Relaxed structures: GaAl2N3

One point defect at a time was put into GaAl2N3: Ga vacancy; Al-on-Ga antisite; N interstitial. The perfect cell has 48 atoms. Its lattice was held, and the atoms relaxed.

A neutral Ga vacancy in GaAl2N3 (P4/nmm), 48-atom cell, relaxed in r2SCAN:
{"group": "I4mm", "cell": {"a": 5.796, "c": 24.669}, "sites": [["Al", "2a", 0, 0, 0.1271], ["Al", "2a", 0, 0, 0.29], ["Al", "2a", 0, 0, 0.6285], ["Al", "2a", 0, 0, 0.7914], ["Al", "4b", 0, 0.5, 0.1277], ["Al", "4b", 0, 0.5, 0.2907], ["Al", "8c", 0.2441, 0.2441, 0.3736], ["Al", "8c", 0.2499, 0.2499, 0.2096], ["Ga", "2a", 0, 0, 0.9548], ["Ga", "4b", 0, 0.5, 0.4559], ["Ga", "8c", 0.2449, 0.2449, 0.5404], ["N", "2a", 0, 0, 0.0466], ["N", "2a", 0, 0, 0.2097], ["N", "2a", 0, 0, 0.3689], ["N", "2a", 0, 0, 0.5496], ["N", "2a", 0, 0, 0.71], ["N", "2a", 0, 0, 0.87], ["N", "4b", 0, 0.5, 0.0445], ["N", "4b", 0, 0.5, 0.2098], ["N", "4b", 0, 0.5, 0.3716], ["N", "8c", 0.2401, 0.2401, 0.9559], ["N", "8c", 0.2495, 0.2495, 0.1293], ["N", "8c", 0.2499, 0.2499, 0.7905]]}

A neutral Ga vacancy in GaAl2N3 (P4/nmm), 48-atom cell, relaxed in PBEsol:
{"group": "I4mm", "cell": {"a": 5.804, "c": 24.698}, "sites": [["Al", "2a", 0, 0, 0.1269], ["Al", "2a", 0, 0, 0.2901], ["Al", "2a", 0, 0, 0.6283], ["Al", "2a", 0, 0, 0.7914], ["Al", "4b", 0, 0.5, 0.1275], ["Al", "4b", 0, 0.5, 0.2908], ["Al", "8c", 0.2442, 0.2442, 0.3738], ["Al", "8c", 0.2498, 0.2498, 0.2095], ["Ga", "2a", 0, 0, 0.9551], ["Ga", "4b", 0, 0.5, 0.456], ["Ga", "8c", 0.2448, 0.2448, 0.5402], ["N", "2a", 0, 0, 0.0464], ["N", "2a", 0, 0, 0.2097], ["N", "2a", 0, 0, 0.3691], ["N", "2a", 0, 0, 0.5495], ["N", "2a", 0, 0, 0.7099], ["N", "2a", 0, 0, 0.8701], ["N", "4b", 0, 0.5, 0.0445], ["N", "4b", 0, 0.5, 0.2097], ["N", "4b", 0, 0.5, 0.3717], ["N", "8c", 0.2404, 0.2404, 0.956], ["N", "8c", 0.2494, 0.2494, 0.1291], ["N", "8c", 0.2498, 0.2498, 0.7905]]}

A neutral Al-on-Ga antisite in GaAl2N3 (P4/nmm), 48-atom cell, relaxed in r2SCAN:
{"group": "I4mm", "cell": {"a": 5.796, "c": 24.669}, "sites": [["Al", "2a", 0, 0, 0.1279], ["Al", "2a", 0, 0, 0.2909], ["Al", "2a", 0, 0, 0.4562], ["Al", "2a", 0, 0, 0.6278], ["Al", "2a", 0, 0, 0.7907], ["Al", "4b", 0, 0.5, 0.1279], ["Al", "4b", 0, 0.5, 0.2906], ["Al", "8c", 0.2495, 0.2495, 0.3723], ["Al", "8c", 0.25, 0.25, 0.2097], ["Ga", "2a", 0, 0, 0.9565], ["Ga", "4b", 0, 0.5, 0.4565], ["Ga", "8c", 0.2495, 0.2495, 0.543], ["N", "2a", 0, 0, 0.0437], ["N", "2a", 0, 0, 0.2094], ["N", "2a", 0, 0, 0.3729], ["N", "2a", 0, 0, 0.5424], ["N", "2a", 0, 0, 0.7095], ["N", "2a", 0, 0, 0.872], ["N", "4b", 0, 0.5, 0.0444], ["N", "4b", 0, 0.5, 0.2095], ["N", "4b", 0, 0.5, 0.3716], ["N", "8c", 0.2463, 0.2463, 0.4556], ["N", "8c", 0.2498, 0.2498, 0.6284], ["N", "8c", 0.2498, 0.2498, 0.2908]]}

A neutral Al-on-Ga antisite in GaAl2N3 (P4/nmm), 48-atom cell, relaxed in PBEsol:
{"group": "I4mm", "cell": {"a": 5.804, "c": 24.698}, "sites": [["Al", "2a", 0, 0, 0.1277], ["Al", "2a", 0, 0, 0.291], ["Al", "2a", 0, 0, 0.4564], ["Al", "2a", 0, 0, 0.6275], ["Al", "2a", 0, 0, 0.7907], ["Al", "4b", 0, 0.5, 0.1278], ["Al", "4b", 0, 0.5, 0.2906], ["Al", "8c", 0.2496, 0.2496, 0.3725], ["Al", "8c", 0.25, 0.25, 0.2096], ["Ga", "2a", 0, 0, 0.9566], ["Ga", "4b", 0, 0.5, 0.4567], ["Ga", "8c", 0.2496, 0.2496, 0.5429], ["N", "2a", 0, 0, 0.0436], ["N", "2a", 0, 0, 0.2094], ["N", "2a", 0, 0, 0.3731], ["N", "2a", 0, 0, 0.5423], ["N", "2a", 0, 0, 0.7095], ["N", "2a", 0, 0, 0.8721], ["N", "4b", 0, 0.5, 0.0443], ["N", "4b", 0, 0.5, 0.2094], ["N", "4b", 0, 0.5, 0.3717], ["N", "8c", 0.2463, 0.2463, 0.4557], ["N", "8c", 0.2498, 0.2498, 0.6282], ["N", "8c", 0.2498, 0.2498, 0.2909]]}

A neutral N interstitial in GaAl2N3 (P4/nmm), 48-atom cell, spin-polarized, relaxed in r2SCAN:
49
Lattice="0 5.7958 0 -5.7958 0 0 2.8979 2.8979 12.3343" pbc="T T T"
N -4.357 2.335 0.62
Ga -2.827 4.391 1.048
Ga -0.091 4.391 1.048
Ga -2.821 1.362 1.118
Ga -0.097 1.362 1.118
N -1.459 2.88 1.109
N -4.357 5.767 1.113
N -1.459 5.78 1.155
N -4.357 3.361 1.454
N -2.917 1.487 3.18
N -0.002 1.487 3.18
Al -1.459 2.939 3.206
Al -4.357 5.808 3.198
Al -4.357 2.98 3.308
N -2.873 4.408 3.283
N -0.045 4.408 3.283
Al -1.459 5.791 3.26
Al -2.904 1.453 5.191
Al -0.014 1.453 5.191
N -4.357 2.901 5.207
N -1.459 2.894 5.193
Al -2.895 4.369 5.209
Al -0.024 4.369 5.209
N -4.357 5.816 5.192
N -1.459 5.831 5.214
Al 1.439 2.868 7.146
Al -1.459 2.871 7.155
N -2.906 4.333 7.162
N -0.012 4.333 7.162
Al -1.459 5.792 7.156
Al 1.439 5.789 7.155
N -2.906 7.225 7.155
N -0.013 7.225 7.155
N -1.459 2.839 9.123
N 1.439 2.822 9.078
Al -2.921 4.29 9.121
Al 0.003 4.29 9.121
N -1.459 5.77 9.118
N 1.439 5.772 9.122
Al -2.911 7.208 9.123
Al -0.007 7.208 9.123
Ga 1.439 2.835 11.096
N -2.955 4.237 11.076
N 0.036 4.237 11.076
Ga -1.459 5.702 11.081
Ga -1.459 2.862 11.23
Ga 1.439 5.709 11.211
N -2.911 7.181 11.243
N -0.007 7.181 11.243

A neutral N interstitial in GaAl2N3 (P4/nmm), 48-atom cell, spin-polarized, relaxed in PBEsol:
49
Lattice="0 5.804 0 -5.804 0 0 2.902 2.902 12.3488" pbc="T T T"
N -4.363 2.344 0.621
Ga -2.824 1.362 1.103
Ga -0.099 1.362 1.103
N -1.461 2.884 1.105
Ga -2.83 4.4 1.052
Ga -0.092 4.4 1.052
N -4.363 5.777 1.11
N -1.461 5.788 1.158
N -4.363 3.366 1.447
N -2.922 1.491 3.177
N 0 1.491 3.177
Al -1.461 2.943 3.201
Al -4.363 5.818 3.192
Al -4.363 2.98 3.309
N -2.878 4.413 3.279
N -0.044 4.413 3.279
Al -1.461 5.805 3.256
Al -2.908 1.455 5.195
Al -0.014 1.455 5.195
N -4.363 2.905 5.213
N -1.461 2.898 5.197
Al -2.898 4.375 5.212
Al -0.024 4.375 5.212
N -4.363 5.824 5.195
N -1.461 5.839 5.217
Al -1.461 2.875 7.165
Al 1.441 2.872 7.155
N -2.91 4.339 7.173
N -0.013 4.339 7.173
Al -1.461 5.8 7.165
Al 1.441 5.797 7.165
N -2.909 7.235 7.167
N -0.013 7.235 7.167
N -1.461 2.844 9.141
N 1.441 2.826 9.093
Al -2.926 4.295 9.137
Al 0.004 4.295 9.137
N -1.461 5.776 9.133
N 1.441 5.778 9.14
Al -2.915 7.219 9.142
Al -0.007 7.219 9.142
Ga 1.441 2.834 11.114
N -2.961 4.241 11.101
N 0.038 4.241 11.101
Ga -1.461 5.714 11.092
Ga 1.441 5.718 11.234
Ga -1.461 2.866 11.256
N -2.915 7.19 11.258
N -0.008 7.19 11.258
